Computed properties of Nb2Re2STe7 (P3m1)

Nb2Re2STe7 was modelled from Mo2Re2STe7 (P3m1; itself made from MoTe2 by substitution) by replacing Mo by V, then replacing V by Nb.

r2SCAN+rVV10: meta-GGA DFT, gave the structure
HSE06: hybrid DFT, at the r2SCAN+rVV10 geometry
rVV10: plane-wave DFT, relaxed for itself

Computing times, on virtual CPUs of a shared Intel Xeon server
Method | k-points | One run
r2SCAN+rVV10 | 11×11×1 | 2.1 min on 4 CPUs
rVV10 | 11×11×1 | 2.6 min on 2 CPUs
r2SCAN | 11×11×1 | 5.5 min on 1 CPU
HSE06 | 10×10×1 | 4.7 min on 12 CPUs
One run is the wall time to compute the 12-atom cell from scratch, at fixed geometry with those k-points, plus any analysis of its bands, orbitals and charges, which differs between methods.

A machine-learned potential finds that this structure, once disturbed, distorts and gains at least 49 meV per atom. r2SCAN+rVV10 tends to overstate a metal's moments. The formation energy's elemental references include the S8 molecule. HSE06 tends to make a metal's bands too wide and its moments too large, so a GGA is often nearer to measurement. The density of states is a broadened average over interpolated bands, and can be 20% or more from the value at the Fermi level itself. The spins were started parallel, and another order may lie lower.

The crystal is trigonal (P3m1). Its primitive cell in POSCAR format:
Nb2Re2STe7
1.0
3.6154 0 0
-1.8077 3.131 0
0 0 27.1398
S Nb Te Re
1 2 7 2
Direct
0.3333 0.6667 0.3071
0.6667 0.3333 0.3584
0.3333 0.6667 0.6251
0.6667 0.3333 0.0675
0.6667 0.3333 0.1928
0.3333 0.6667 0.4286
0.3333 0.6667 0.8174
0.6667 0.3333 0.5568
0.6667 0.3333 0.6935
0.3333 0.6667 0.9427
0.3333 0.6667 0.13
0.6667 0.3333 0.8801

Method | Formation energy (eV/atom) | Spin moment per atom (μB) | Volume per atom (Å³) | Density of states within 0.4 eV of E_F (states/eV per atom)
r2SCAN+rVV10 | −0.281 | 0.15 | 25.60 | 0.48
HSE06 | n/a | 0.29 | n/a | 0.32
rVV10 | −0.153 | 0.08 | 26.44 | 0.77

It has no band gap in r2SCAN+rVV10, and the states at the Fermi level are mainly Nb d, Re d and Te p. It has none in HSE06 either. With 14×14×2 k-points in place of 11×11×1, r2SCAN+rVV10 converged to another spin state.